Relaxed structures: Cr2AlC

In Cr2AlC, one Cr atom in 14 (site 2 of 2) was replaced by Ti or V. All runs used one cell of 28 atoms, in which the atoms and the lattice relaxed.

Cr2AlC (R3m), relaxed in OFR2 (VASP):
{"group": "R3m", "cell": {"a": 2.82, "c": 18.963}, "sites": [["Al", "3a", 0, 0, 0.4428], ["C", "3a", 0, 0, 0.6103], ["Cr", "3a", 0, 0, 0.0004], ["Cr", "3a", 0, 0, 0.2202]]}

Ti substituting for Cr (site 2 of 2) in Cr2AlC (R3m), 1 in 14, relaxed in r2SCAN (our DFT code):
{"group": "R3", "cell": {"a": 7.499, "c": 19.127}, "sites": [["Al", "3a", 0, 0, 0.7], ["Al", "9b", 0.0409, 0.805, 0.3662], ["Al", "9b", 0.1328, 0.4163, 0.7028], ["C", "3a", 0, 0, 0.5323], ["C", "9b", 0.045, 0.8084, 0.1984], ["C", "9b", 0.1386, 0.4233, 0.5311], ["Cr", "3a", 0, 0, 0.1407], ["Cr", "9b", 0.0476, 0.8115, 0.5882], ["Cr", "9b", 0.0478, 0.8098, 0.8102], ["Cr", "9b", 0.1421, 0.4325, 0.9211], ["Cr", "9b", 0.1435, 0.4293, 0.1433], ["Ti", "3a", 0, 0, 0.927]]}

Ti substituting for Cr (site 2 of 2) in Cr2AlC (R3m), 1 in 14, relaxed in PBEsol (our DFT code):
{"group": "R3", "cell": {"a": 7.472, "c": 19.047}, "sites": [["Al", "3a", 0, 0, 0.2999], ["Al", "9b", 0.0498, 0.2499, 0.964], ["Al", "9b", 0.1385, 0.708, 0.3005], ["C", "3a", 0, 0, 0.4678], ["C", "9b", 0.0487, 0.2428, 0.1355], ["C", "9b", 0.1418, 0.7117, 0.4682], ["Cr", "3a", 0, 0, 0.859], ["Cr", "9b", 0.0431, 0.2344, 0.7455], ["Cr", "9b", 0.0475, 0.2375, 0.5233], ["Cr", "9b", 0.143, 0.7147, 0.8564], ["Cr", "9b", 0.1447, 0.714, 0.0785], ["Ti", "3a", 0, 0, 0.0733]]}

Ti substituting for Cr (site 2 of 2) in Cr2AlC (R3m), 1 in 14, relaxed in OFR2 (VASP):
{"group": "R3", "cell": {"a": 7.497, "c": 19.071}, "sites": [["Al", "3a", 0, 0, 0.3], ["Al", "9b", 0.05, 0.2503, 0.9639], ["Al", "9b", 0.1386, 0.7079, 0.3005], ["C", "3a", 0, 0, 0.4678], ["C", "9b", 0.0485, 0.2426, 0.1354], ["C", "9b", 0.1418, 0.7118, 0.4683], ["Cr", "3a", 0, 0, 0.8598], ["Cr", "9b", 0.0431, 0.2343, 0.7449], ["Cr", "9b", 0.0475, 0.2373, 0.5239], ["Cr", "9b", 0.1431, 0.7144, 0.8571], ["Cr", "9b", 0.1447, 0.714, 0.0778], ["Ti", "3a", 0, 0, 0.0728]]}

Ti substituting for Cr (site 2 of 2) in Cr2AlC (R3m), 1 in 14, relaxed in r2SCAN+rVV10 (our DFT code):
{"group": "R3", "cell": {"a": 7.483, "c": 19.097}, "sites": [["Al", "3a", 0, 0, 0.1286], ["Al", "9b", 0.041, 0.805, 0.7947], ["Al", "9b", 0.1328, 0.4163, 0.1314], ["C", "3a", 0, 0, 0.9609], ["C", "9b", 0.045, 0.8084, 0.627], ["C", "9b", 0.1386, 0.4234, 0.9597], ["Cr", "3a", 0, 0, 0.5692], ["Cr", "9b", 0.0476, 0.8115, 0.0169], ["Cr", "9b", 0.0477, 0.8098, 0.2386], ["Cr", "9b", 0.1422, 0.4325, 0.3498], ["Cr", "9b", 0.1435, 0.4293, 0.5718], ["Ti", "3a", 0, 0, 0.3557]]}

Ti substituting for Cr (site 2 of 2) in Cr2AlC (R3m), 1 in 14, relaxed in HSE06 (our DFT code):
{"group": "R3", "cell": {"a": 7.463, "c": 18.905}, "sites": [["Al", "3a", 0, 0, 0.7], ["Al", "9b", 0.0413, 0.8059, 0.3664], ["Al", "9b", 0.1334, 0.4182, 0.7035], ["C", "3a", 0, 0, 0.5324], ["C", "9b", 0.045, 0.8085, 0.1987], ["C", "9b", 0.1379, 0.4225, 0.5307], ["Cr", "3a", 0, 0, 0.1412], ["Cr", "9b", 0.0478, 0.8101, 0.81], ["Cr", "9b", 0.0482, 0.812, 0.5877], ["Cr", "9b", 0.1411, 0.4311, 0.9209], ["Cr", "9b", 0.1441, 0.4289, 0.1434], ["Ti", "3a", 0, 0, 0.9267]]}

V substituting for Cr (site 2 of 2) in Cr2AlC (R3m), 1 in 14, relaxed in r2SCAN (our DFT code):
{"group": "R3", "cell": {"a": 7.477, "c": 19.053}, "sites": [["Al", "3a", 0, 0, 0.8713], ["Al", "9b", 0.0483, 0.2432, 0.5369], ["Al", "9b", 0.1413, 0.7116, 0.8714], ["C", "3a", 0, 0, 0.0388], ["C", "9b", 0.0479, 0.2395, 0.7062], ["C", "9b", 0.1428, 0.7136, 0.0392], ["Cr", "3a", 0, 0, 0.4294], ["Cr", "9b", 0.0459, 0.2365, 0.3164], ["Cr", "9b", 0.0475, 0.2377, 0.0948], ["Cr", "9b", 0.1424, 0.7146, 0.4284], ["Cr", "9b", 0.1433, 0.714, 0.6495], ["V", "3a", 0, 0, 0.6477]]}

V substituting for Cr (site 2 of 2) in Cr2AlC (R3m), 1 in 14, relaxed in PBEsol (our DFT code):
{"group": "R3", "cell": {"a": 7.45, "c": 18.981}, "sites": [["Al", "3a", 0, 0, 0.8713], ["Al", "9b", 0.0484, 0.2429, 0.5371], ["Al", "9b", 0.1413, 0.7118, 0.8715], ["C", "3a", 0, 0, 0.0389], ["C", "9b", 0.048, 0.2395, 0.7062], ["C", "9b", 0.1428, 0.7136, 0.0391], ["Cr", "3a", 0, 0, 0.4292], ["Cr", "9b", 0.046, 0.2367, 0.3164], ["Cr", "9b", 0.0475, 0.2378, 0.0948], ["Cr", "9b", 0.1424, 0.7148, 0.4282], ["Cr", "9b", 0.1433, 0.7139, 0.6496], ["V", "3a", 0, 0, 0.6478]]}

V substituting for Cr (site 2 of 2) in Cr2AlC (R3m), 1 in 14, relaxed in OFR2 (VASP):
{"group": "R3", "cell": {"a": 7.475, "c": 19.001}, "sites": [["Al", "3a", 0, 0, 0.1287], ["Al", "9b", 0.0451, 0.8081, 0.7952], ["Al", "9b", 0.1384, 0.4234, 0.1298], ["C", "3a", 0, 0, 0.9612], ["C", "9b", 0.047, 0.8096, 0.6275], ["C", "9b", 0.1422, 0.4277, 0.9606], ["Cr", "3a", 0, 0, 0.5699], ["Cr", "9b", 0.0473, 0.8099, 0.0178], ["Cr", "9b", 0.0479, 0.809, 0.2376], ["Cr", "9b", 0.1428, 0.43, 0.3509], ["Cr", "9b", 0.143, 0.429, 0.5712], ["V", "3a", 0, 0, 0.3526]]}

V substituting for Cr (site 2 of 2) in Cr2AlC (R3m), 1 in 14, relaxed in r2SCAN+rVV10 (our DFT code):
{"group": "R3", "cell": {"a": 7.461, "c": 19.024}, "sites": [["Al", "3a", 0, 0, 0.1287], ["Al", "9b", 0.0449, 0.808, 0.7952], ["Al", "9b", 0.1384, 0.4234, 0.1297], ["C", "3a", 0, 0, 0.9612], ["C", "9b", 0.0469, 0.8095, 0.6275], ["C", "9b", 0.1417, 0.4272, 0.9605], ["Cr", "3a", 0, 0, 0.5704], ["Cr", "9b", 0.0473, 0.81, 0.0173], ["Cr", "9b", 0.0479, 0.8091, 0.2382], ["Cr", "9b", 0.1428, 0.4302, 0.3504], ["Cr", "9b", 0.1431, 0.429, 0.5717], ["V", "3a", 0, 0, 0.3524]]}

V substituting for Cr (site 2 of 2) in Cr2AlC (R3m), 1 in 14, relaxed in HSE06 (our DFT code):
{"group": "R3", "cell": {"a": 7.454, "c": 18.753}, "sites": [["Al", "3a", 0, 0, 0.871], ["Al", "9b", 0.0479, 0.2426, 0.5366], ["Al", "9b", 0.1415, 0.7118, 0.871], ["C", "3a", 0, 0, 0.039], ["C", "9b", 0.0477, 0.2395, 0.706], ["C", "9b", 0.1426, 0.7137, 0.0393], ["Cr", "3a", 0, 0, 0.4299], ["Cr", "9b", 0.045, 0.2352, 0.3165], ["Cr", "9b", 0.0482, 0.2373, 0.0952], ["Cr", "9b", 0.1422, 0.7143, 0.4287], ["Cr", "9b", 0.1437, 0.7139, 0.6495], ["V", "3a", 0, 0, 0.6476]]}
